Relaxed structures: C2H6Zn

In C2H6Zn, every Zn atom was replaced by Mg or Hg. Each began in the structure of C2H6Zn, and the atoms and the lattice relaxed within its symmetry.

C2H6Zn (P21/c), relaxed in r2SCAN+D3(BJ)-ATM+SOC:
{"group": "P2_1/c", "cell": {"a": 3.86, "b": 6.716, "c": 7.457, "beta": 118.96}, "sites": [["C", "4e", 0.2922, 0.6954, 0.7084], ["H", "4e", 0.1455, 0.6595, 0.1677], ["H", "4e", 0.3265, 0.6496, 0.8568], ["H", "4e", 0.4119, 0.2125, 0.7749], ["Zn", "2a", 0, 0, 0]]}

C2H6Mg (P21/c), unstable to distortion according to a learned potential, relaxed in rVV10:
{"group": "P2_1/c", "cell": {"a": 3.932, "b": 6.389, "c": 7.47, "beta": 121.5}, "sites": [["C", "4e", 0.174, 0.2366, 0.2367], ["H", "4e", 0.0945, 0.7471, 0.7528], ["H", "4e", 0.2399, 0.1124, 0.6904], ["H", "4e", 0.4233, 0.1834, 0.3894], ["Mg", "2a", 0, 0, 0]]}

C2H6Mg (P21/c), unstable to distortion according to a learned potential, relaxed in r2SCAN+D3(BJ)-ATM+SOC:
{"group": "P2_1/c", "cell": {"a": 3.849, "b": 6.264, "c": 7.266, "beta": 120.55}, "sites": [["C", "4e", 0.1688, 0.2445, 0.2381], ["H", "4e", 0.1089, 0.7408, 0.7554], ["H", "4e", 0.2373, 0.1021, 0.6918], ["H", "4e", 0.4124, 0.1904, 0.3936], ["Mg", "2a", 0, 0, 0]]}

C2H6Hg (P21/c), relaxed in rVV10:
{"group": "P2_1/c", "cell": {"a": 3.853, "b": 7.809, "c": 7.246, "beta": 117.8}, "sites": [["C", "4e", 0.3318, 0.6636, 0.7599], ["H", "4e", 0.2089, 0.7066, 0.2212], ["H", "4e", 0.3199, 0.6186, 0.9002], ["H", "4e", 0.3615, 0.1664, 0.7097], ["Hg", "2a", 0, 0, 0]]}

C2H6Hg (P21/c), relaxed in r2SCAN+D3(BJ)-ATM+SOC:
{"group": "P2_1/c", "cell": {"a": 3.869, "b": 7.532, "c": 7.485, "beta": 116.98}, "sites": [["C", "4e", 0.3247, 0.6769, 0.732], ["H", "4e", 0.1938, 0.6913, 0.1955], ["H", "4e", 0.3364, 0.6334, 0.8737], ["H", "4e", 0.3801, 0.185, 0.7503], ["Hg", "2a", 0, 0, 0]]}

C2H6Mg (P21/c), held on the lattice of C2H6Zn, relaxed in r2SCAN+D3(BJ) (doubtful):
{"group": "P2_1/c", "cell": {"a": 3.841, "b": 6.683, "c": 7.415, "beta": 118.91}, "sites": [["C", "4e", 0.3, 0.7226, 0.7325], ["H", "4e", 0.1467, 0.633, 0.1854], ["H", "4e", 0.333, 0.6755, 0.8812], ["H", "4e", 0.4026, 0.2383, 0.7521], ["Mg", "2a", 0, 0, 0]]}

C2H6Mg (P21/c), held on the lattice of C2H6Zn, relaxed in rVV10:
{"group": "P2_1/c", "cell": {"a": 3.891, "b": 6.77, "c": 7.506, "beta": 118.24}, "sites": [["C", "4e", 0.2797, 0.7203, 0.7303], ["H", "4e", 0.1227, 0.6381, 0.1816], ["H", "4e", 0.3004, 0.6722, 0.8751], ["H", "4e", 0.4228, 0.2397, 0.7497], ["Mg", "2a", 0, 0, 0]]}

C2H6Mg (P21/c), held on the lattice of C2H6Zn, relaxed in r2SCAN+D3(BJ)-ATM+SOC:
{"group": "P2_1/c", "cell": {"a": 3.861, "b": 6.717, "c": 7.453, "beta": 118.95}, "sites": [["C", "4e", 0.2991, 0.7217, 0.7309], ["H", "4e", 0.1462, 0.6347, 0.1838], ["H", "4e", 0.3318, 0.6751, 0.879], ["H", "4e", 0.4044, 0.2378, 0.7533], ["Mg", "2a", 0, 0, 0]]}
